Cubic Ti12Al3InN4 from first principles

This crystal was built from Ti3AlN (Pm-3m) by replacing 25% of the Al by In in an ordered pattern.

Method
VASP relaxed the cell in PBE, with PBE PAW potentials (N, Al, Ti_sv, In_d), a 520 eV cutoff, Gaussian smearing of 0.1 eV. A copy was also relaxed with the machine-learned potential MACE-MPA-0.

Computing times, on virtual CPUs of a shared server
Method | k-points | One run
PBE (VASP) | 5×5×5 | 2.4 min on 2 CPUs
MACE-MPA-0 | n/a | under 1 s on 1 CPU
One run is the wall time to compute the 20-atom cell from scratch, at fixed geometry with those k-points, plus any analysis of its bands, orbitals and charges, which differs between methods.

A machine-learned potential finds that this structure, once disturbed, distorts and gains at least 10 meV per atom. The density of states is a broadened average over interpolated bands, and can be 20% or more from the value at the Fermi level itself.

Structure
Cubic, Im-3m (No. 229), with a = 8.293 Å
N 8c (1/4, 1/4, 1/4)
In 2a (0, 0, 0)
Al 6b (0, 0, 1/2)
Ti 24h (0, 0.253, 0.253)

Properties
Property | Method and value
Formation energy (eV/atom) | PBE gives −0.933, MACE-MPA-0 gives −1.000
Volume per atom (Å³) | PBE gives 14.26, MACE-MPA-0 gives 14.27
Bulk modulus (GPa) | MACE-MPA-0 gives 143
Density of states within 0.4 eV of E_F (states/eV per atom) | PBE gives 0.98

It has no band gap in PBE, and the states at the Fermi level are mainly Ti d.

Stability
At 0 K, MACE-MPA-0 finds no imaginary vibration at the zone centre.